Relaxed structures: ZrCl

Sheets with different numbers of (0001) layers were taken from layered ZrCl, stacked as in the bulk. Each sheet stands free in vacuum, and its atoms and in-plane lattice relaxed.

ZrCl (R-3m), relaxed in LDA (CP2K):
{"group": "R-3m", "cell": {"a": 3.362, "c": 25.896}, "sites": [["Cl", "6c", 0, 0, 0.3886], ["Zr", "6c", 0, 0, 0.1211]]}

A sheet of ZrCl (R-3m), 1 layer, relaxed in PBE+D3(BJ) (VASP):
4
Lattice="3.4035 0 0 -1.7017 2.9475 0 0 0 18.8526" pbc="T T F"
Cl 1.702 0.983 6.49
Zr 0 0 8.239
Zr 0 1.965 10.614
Cl 1.702 0.983 12.363

A sheet of ZrCl (R-3m), 1 layer, relaxed in LDA (CP2K):
4
Lattice="3.3584 0 0 -1.6792 2.9084 0 0 0 18.8526" pbc="T T F"
Cl 1.679 0.969 6.536
Zr 0 0 8.247
Zr 0 1.939 10.606
Cl 1.679 0.969 12.316

A sheet of ZrCl (R-3m), 2 layers, relaxed in PBE+D3(BJ) (VASP):
8
Lattice="3.4028 0 0 -1.7014 2.9469 0 0 0 27.6982" pbc="T T F"
Cl 1.701 0.982 6.478
Zr 0 0 8.228
Zr 0 1.965 10.602
Cl 1.701 0.982 12.343
Cl 0 0 15.355
Zr 0 1.965 17.096
Zr 1.701 0.982 19.471
Cl 0 0 21.22

A sheet of ZrCl (R-3m), 2 layers, relaxed in LDA (CP2K):
8
Lattice="3.3595 0 0 -1.6797 2.9094 0 0 0 27.6982" pbc="T T F"
Cl 1.68 0.97 6.64
Zr 0 0 8.35
Zr 0 1.94 10.711
Cl 1.68 0.97 12.417
Cl 0 0 15.281
Zr 0 1.94 16.987
Zr 1.68 0.97 19.348
Cl 0 0 21.058

A sheet of ZrCl (R-3m), 3 layers, relaxed in PBE+D3(BJ) (VASP):
12
Lattice="3.4027 0 0 -1.7013 2.9468 0 0 0 36.5438" pbc="T T F"
Cl 1.701 0.982 6.475
Zr 0 0 8.224
Zr 0 1.965 10.599
Cl 1.701 0.982 12.34
Cl 0 0 15.344
Zr 0 1.965 17.085
Zr 1.701 0.982 19.459
Cl 0 0 21.199
Cl 0 1.965 24.204
Zr 1.701 0.982 25.945
Zr 0 0 28.319
Cl 0 1.965 30.069

A sheet of ZrCl (R-3m), 3 layers, relaxed in LDA (CP2K):
12
Lattice="3.3604 0 0 -1.6802 2.9102 0 0 0 36.5438" pbc="T T F"
Cl 1.68 0.97 6.748
Zr 0 0 8.458
Zr 0 1.94 10.818
Cl 1.68 0.97 12.523
Cl 0 0 15.386
Zr 0 1.94 17.092
Zr 1.68 0.97 19.452
Cl 0 0 21.158
Cl 0 1.94 24.02
Zr 1.68 0.97 25.726
Zr 0 0 28.086
Cl 0 1.94 29.796
